Computed properties of KTcSe4 (I41/a)

KTcSe4 was built from KTcO4 (I41/a) by replacing O by Se.

How was it computed?
We optimised the atoms and lattice with plane-wave r2SCAN in VASP, keeping the symmetry. For comparison we relaxed it with PBEsol (VASP).

Computing times, on virtual CPUs of a shared Intel Xeon server
Method | k-points | One run
r2SCAN (VASP) | 4×4×4 | 3.9 min on 2 CPUs
PBEsol (VASP) | 4×4×4 | 3.1 min on 1 CPU
LAK (VASP) | 4×4×4 | 9.5 min on 1 CPU
B3LYP (VASP) | 3×3×3 | 8.2 min on 6 CPUs
One run is the wall time to compute the 12-atom cell from scratch, at fixed geometry with those k-points, plus any analysis of its bands, orbitals and charges, which differs between methods.

The cell's proportions changed by 26% as it relaxed. A machine-learned potential finds that this structure, once disturbed, distorts and gains at least 43 meV per atom.

Where are the atoms?
The crystal is tetragonal (I41/a). Its primitive cell in fractional coordinates:
a, b, c = 6.591, 6.591, 10.077 Å; α, β, γ = 109.09°, 70.91°, 90°
Se 0.1614 0.6613 0.8522
Se 0.0887 0.7636 0.3522
Se 0.5591 0.5886 0.3522
Se 0.9864 0.1909 0.8522
Se 0.7636 0.5591 0.6478
Se 0.1909 0.1614 0.1478
Se 0.6613 0.9864 0.1478
Se 0.5886 0.0887 0.6478
K 0.5 0.5 0
K 0.25 0.25 0.5
Tc 0 0 0
Tc 0.75 0.75 0.5

K has 8 Se at 3.40 to 3.56 Å; Tc has 4 Se at 2.26 Å.

What does the calculation predict?
Band gap (eV): r2SCAN gives 0.18, PBEsol gives 0.00
Formation energy (eV/atom): r2SCAN gives −0.461, PBEsol gives −0.285
Volume per atom (Å³): r2SCAN gives 32.34, PBEsol gives 30.13
Highest TO phonon at Γ (cm⁻¹): PBEsol gives 340

The machine-learned potential SevenNet-0 has no result, as it relaxes the crystal to another structure.

What is known of its stability?
At 0 K, PBEsol finds a vibration that is very soft or unstable.